SrMnGe2O7 (Cmcm)

The starting structure is that of SrTiSi2O7 (Cmcm), with Ti replaced by Mn, and Si replaced by Ge.

VASP relaxed the atoms and the lattice in PBE+U, with PBE PAW potentials (O, Mn_pv, Ge_d, Sr_sv), a 520 eV cutoff, Gaussian smearing of 0.05 eV, U = 3.9 eV on Mn d and 5×5×3 k-points along the computed cell's own vectors. r2SCAN was run once at that geometry, with no U, from the same starting spins. The spins are collinear and spin–orbit coupling is left out, so no moment has an orbital part. An atom's moment is the part within a sphere round it, so the atoms' moments needn't add up to the cell's. In a test, such moments on V to Ni lay typically 0.2 to 0.4 μB from measured ordered moments. In a test, a search of spin orders like the one below ended with antiparallel spins for three in four known antiferromagnets, and with parallel ones for seven in eight ferromagnets.

Computing times, on virtual CPUs of a shared Intel Xeon server
Method | k-points | Work | Runs | Total CPU time
PBE+U (VASP) | 5×5×3 | 1 cell of 22 atoms, relaxed | 6 | 3.1 h
r2SCAN (VASP) | 5×5×3 | 1 cell of 22 atoms, fixed geometry | 1 | 86 min
A total includes any relaxation, mostly from another method's geometry, and further runs for band edges, spin states, other properties or references, whose cells and meshes can differ.

A machine-learned potential finds that the relaxed structure, once disturbed, distorts and gains about 6 meV per atom or more. The PBE+U formation energy is against the pure elements, each relaxed by the same method but with no U on Mn. It includes the fitted corrections of Wang et al. (2021) that the Materials Project uses: −0.687 eV for each O and −1.668 eV for each Mn. In a test on known compounds, such values lay typically 0.05 eV per atom from measured enthalpies, and over 0.18 in one case of ten. It doesn't show whether the crystal is stable against other compounds.

The crystal is orthorhombic (Cmcm). Its 22-atom cell in POSCAR format:
SrMnGe2O7
1.0
2.7344 -7.8829 0
2.7344 7.8829 0
0 0 7.3102
O Mn Ge Sr
14 2 4 2
Direct
0.6475 0.3525 0.75
0.0217 0.9783 0.25
0.3992 0.0783 0.0658
0.3992 0.0783 0.4342
0.0783 0.3992 0.9342
0.3525 0.6475 0.25
0.6008 0.9217 0.9342
0.9217 0.6008 0.0658
0.5 0.5 0.5
0.6008 0.9217 0.5658
0.9217 0.6008 0.4342
0.9783 0.0217 0.75
0.0783 0.3992 0.5658
0.5 0.5 0
0.128 0.872 0.25
0.872 0.128 0.75
0.3916 0.6084 0.4817
0.3916 0.6084 0.0183
0.6084 0.3916 0.9817
0.6084 0.3916 0.5183
0.2104 0.7896 0.75
0.7896 0.2104 0.25

Spin moments in μB, in the same order of atoms:
PBE+U: 0.00 0.16 −0.02 −0.02 0.02 0.00 0.02 −0.02 0.00 0.02 −0.02 −0.16 0.02 0.00 2.76 −2.76 −0.01 −0.01 0.01 0.01 0.00 0.00
r2SCAN: 0.00 0.29 0.00 0.00 0.00 0.00 0.00 0.00 0.00 0.00 0.00 −0.29 0.00 0.00 2.52 −2.52 −0.02 −0.02 0.02 0.02 0.00 0.00

Net spin moment of the 22-atom cell: PBE+U gives 0.00 μB, r2SCAN gives 0.00 μB
Formation energy: PBE+U gives −2.155 eV/atom
Volume: PBE+U gives 14.32 Å³ per atom

In PBE+U the state given has antiparallel spins that cancel, and a gap at the computed k-points. Its spins started with sizes of 5 μB on Mn. The crystal was first relaxed from a start with parallel spins, and one other pattern of signs was then tried at that geometry. That lay 2 meV per atom of Mn below the first state, so it was relaxed in its turn and is the one given. The first had parallel spins, with a net moment of 6.00 μB for this cell. So small a difference leaves the true order open. The relaxation kept the symmetry of the atoms and their starting spins. Any distortions of under 0.02 Å were then averaged out.